Relaxed structures: Hf2SnS4Se2

In Hf2SnS4Se2, a fraction x of the Se atoms was replaced by Te. Every composition used one cell of 9 atoms with 2 of these sites, and the atoms and the lattice relaxed.

Hf2SnS4Se2 (Cm), relaxed in r2SCAN+D3(BJ):
{"group": "Cm", "cell": {"a": 13.787, "b": 3.677, "c": 8.813, "beta": 105.36}, "sites": [["Hf", "2a", 0.3429, 0, 0.6638], ["Hf", "2a", 0.4912, 0.5, 0.0064], ["S", "2a", 0.1855, 0, 0.1418], ["S", "2a", 0.3113, 0.5, 0.8485], ["S", "2a", 0.3591, 0.5, 0.4743], ["S", "2a", 0.4702, 0, 0.1882], ["Se", "2a", 0.0349, 0.5, 0.8109], ["Se", "2a", 0.1385, 0, 0.5337], ["Sn", "2a", 0.1664, 0.5, 0.3322]]}

Hf2SnS4Se2 (Cm), relaxed in rVV10:
{"group": "Cm", "cell": {"a": 13.779, "b": 3.729, "c": 8.831, "beta": 103.88}, "sites": [["Hf", "2a", 0.3456, 0, 0.6638], ["Hf", "2a", 0.4878, 0.5, 0.0084], ["S", "2a", 0.1846, 0, 0.1349], ["S", "2a", 0.3096, 0.5, 0.8489], ["S", "2a", 0.3632, 0.5, 0.4739], ["S", "2a", 0.4658, 0, 0.1892], ["Se", "2a", 0.0372, 0.5, 0.8105], ["Se", "2a", 0.1384, 0, 0.5386], ["Sn", "2a", 0.1677, 0.5, 0.3318]]}

Hf2SnS4TeSe (Cm), relaxed in rVV10:
{"group": "Cm", "cell": {"a": 14.157, "b": 3.709, "c": 9.245, "beta": 105.29}, "sites": [["Hf", "2a", 0.3499, 0, 0.6707], ["Hf", "2a", 0.4892, 0.5, 0.0082], ["S", "2a", 0.1834, 0, 0.1304], ["S", "2a", 0.3147, 0.5, 0.8466], ["S", "2a", 0.3602, 0.5, 0.4841], ["S", "2a", 0.4664, 0, 0.1776], ["Se", "2a", 0.037, 0.5, 0.8169], ["Sn", "2a", 0.1703, 0.5, 0.3206], ["Te", "2a", 0.129, 0, 0.545]]}

Hf2SnS4Te2 (Cm), relaxed in rVV10:
{"group": "Cm", "cell": {"a": 14.361, "b": 3.684, "c": 10.05, "beta": 109.16}, "sites": [["Hf", "2a", 0.3424, 0, 0.6702], ["Hf", "2a", 0.4908, 0.5, 0.0112], ["S", "2a", 0.1829, 0, 0.1485], ["S", "2a", 0.3171, 0.5, 0.8359], ["S", "2a", 0.3586, 0.5, 0.5032], ["S", "2a", 0.4615, 0, 0.157], ["Sn", "2a", 0.1696, 0.5, 0.3251], ["Te", "2a", 0.055, 0.5, 0.8202], ["Te", "2a", 0.122, 0, 0.5287]]}
